Relaxed structures: SnO2

Films of SnO2 with (001) faces were cut to different thicknesses. Each has the bulk's composition, and bare surfaces. The in-plane lattice was held at the bulk's, and all atoms relaxed.

SnO2 (Pbcn), relaxed in PBEsol (GPAW):
{"group": "Pbcn", "cell": {"a": 4.735, "b": 5.742, "c": 5.24}, "sites": [["O", "8d", 0.2308, 0.3943, 0.5779], ["Sn", "4c", 0, 0.3337, 0.25]]}

The (001) surface of SnO2 (Pbcn), 5.3 Å film, relaxed in PBEsol (GPAW):
12
Lattice="5.7417 0 0 0 4.7351 0 0 0 17.4376" pbc="T T F"
O 4.048 2.07 6.544
O 1.178 2.665 6.544
Sn 2.429 1.427 7.466
Sn 5.299 3.308 7.466
O 0.679 0.275 8.041
O 3.55 4.461 8.041
O 2.192 2.093 9.397
O 5.063 2.642 9.397
Sn 0.442 0.941 9.972
Sn 3.313 3.794 9.972
O 4.564 0.298 10.894
O 1.693 4.437 10.894

The (001) surface of SnO2 (Pbcn), 7.9 Å film, relaxed in PBEsol (GPAW):
18
Lattice="5.7417 0 0 0 4.7351 0 0 0 20.0647" pbc="T T F"
O 3.927 2.101 6.488
O 1.056 2.634 6.488
Sn 2.34 1.385 7.414
Sn 5.211 3.35 7.414
O 0.692 0.234 8.149
O 3.563 4.501 8.149
O 2.01 2.287 9.219
O 4.881 2.448 9.219
Sn 0.469 1.184 10.032
Sn 3.34 3.551 10.032
O 2.01 0.08 10.845
O 4.881 4.655 10.845
O 0.692 2.133 11.915
O 3.563 2.602 11.915
Sn 2.34 0.983 12.65
Sn 5.211 3.752 12.65
O 3.927 0.267 13.576
O 1.056 4.469 13.576

The (001) surface of SnO2 (Pbcn), 10.5 Å film, relaxed in PBEsol (GPAW):
24
Lattice="5.7417 0 0 0 4.7351 0 0 0 22.6919" pbc="T T F"
O 3.985 2.121 6.477
O 1.115 2.614 6.477
Sn 2.412 1.404 7.423
Sn 5.282 3.331 7.423
O 0.761 0.214 8.152
O 3.632 4.521 8.152
O 2.061 2.287 9.221
O 4.932 2.448 9.221
Sn 0.507 1.136 10.023
Sn 3.378 3.6 10.023
O 2.058 0.1 10.928
O 4.929 4.635 10.928
O 0.813 2.268 11.764
O 3.684 2.467 11.764
Sn 2.364 1.232 12.669
Sn 5.234 3.503 12.669
O 0.809 0.08 13.471
O 3.68 4.655 13.471
O 2.11 2.153 14.539
O 4.981 2.582 14.539
Sn 0.459 0.964 15.269
Sn 3.33 3.771 15.269
O 4.627 0.246 16.215
O 1.756 4.489 16.215
